Relaxed structures: CeNi2Ge2

Films of CeNi2Ge2 with (100) faces were cut to different thicknesses. Each has the bulk's composition, and bare surfaces. Indices refer to the conventional cell of the ordered crystal (I4/mmm). The in-plane lattice was held at the bulk's, and all atoms relaxed.

The (100) surface of CeNi2Ge2 (I4/mmm), 8.2 Å film, spin-polarized, relaxed in PBEsol (GPAW):
20
Lattice="9.6519 0 0 0 4.0812 0 0 0 19.1236" pbc="T T F"
Ge 1.388 2.041 6.258
Ge 8.264 2.041 6.258
Ni 2.383 0 6.749
Ni 7.269 0 6.749
Ce 4.826 2.041 6.689
Ce 0 0 8.302
Ni 2.478 2.041 8.334
Ni 7.174 2.041 8.334
Ge 3.565 0 8.767
Ge 6.086 0 8.767
Ge 1.26 2.041 10.357
Ge 8.391 2.041 10.357
Ni 2.348 0 10.789
Ni 7.304 0 10.789
Ce 4.826 2.041 10.822
Ce 0 0 12.434
Ni 2.443 2.041 12.374
Ni 7.209 2.041 12.374
Ge 3.438 0 12.865
Ge 6.214 0 12.865
